Mo7Rh (P4/mmm)

This crystal was built from Mo7Ag (P4/mmm; itself made from Mo by substitution) by replacing Ag by Rh.

Method
We optimised the atoms and lattice with plane-wave r2SCAN in our DFT code, keeping the symmetry. We then ran the hybrid HSE06 (our DFT code) on the result. For comparison we relaxed it with PBEsol (our DFT code) and the machine-learned potential MACE-MPA-0.

Computing times, on virtual CPUs of a shared Intel Xeon server
Method | k-points | One run
r2SCAN (our DFT code) | 6×6×12 | 78 s on 1 CPU
r2SCAN (VASP) | 6×6×12 | not given
PBEsol (our DFT code) | 6×6×12 | 60 s on 1 CPU
LAK (VASP) | 6×6×12 | not given
mBEEF (VASP) | 6×6×12 | not given
HISS (our DFT code) | 5×5×10 | 92 s on 6 CPUs
HSE06 (our DFT code) | 5×5×10 | 88 s on 6 CPUs
MACE-MPA-0 | n/a | under 1 s on 1 CPU
One run is the wall time to compute the 8-atom cell from scratch, at fixed geometry with those k-points, plus any analysis of its bands, orbitals and charges, which differs between methods.

A machine-learned potential finds that this structure, once disturbed, distorts and gains at least 7 meV per atom. HSE06 tends to make a metal's bands too wide and its moments too large, so a GGA is often nearer to measurement. The density of states is a broadened average over interpolated bands, and can be 20% or more from the value at the Fermi level itself.

Structure
The crystal is tetragonal (P4/mmm). Its primitive cell in POSCAR format:
Mo7Rh
1.0
6.2624 0 0
0 6.2624 0
0 0 3.1522
Mo Rh
7 1
Direct
0.7451 0.7451 0
0.5 0.5 0.5
0.2549 0.7451 0
0.2549 0.2549 0
0 0.5 0.5
0.7451 0.2549 0
0.5 0 0.5
0 0 0.5

Properties
Property | r2SCAN | HSE06 | PBEsol | MACE-MPA-0
Formation energy (eV/atom) | 0.075 | n/a | 0.069 | 0.078
Volume per atom (Å³) | 15.45 | n/a | 15.16 | 15.50
Bulk modulus (GPa) | n/a | n/a | 277 | 267
Density of states at E_F (states/eV per atom) | 1.01 | 0.82 | 1.03 | n/a
Shear modulus (GPa) | n/a | n/a | 105 | 77
Debye temperature from elasticity (K) | n/a | n/a | 425 | 366
Highest phonon at Γ (cm⁻¹) | n/a | n/a | 267 | 215

It has no band gap in r2SCAN, and the states at the Fermi level are mainly Mo d. It has none in HISS or HSE06 either.

Stability
At 0 K, PBEsol finds no imaginary vibration at the zone centre, though MACE-MPA-0 finds it unstable, with imaginary vibration in a supercell of 16 atoms (down to 76i cm⁻¹). In r2SCAN it is unstable against its elements.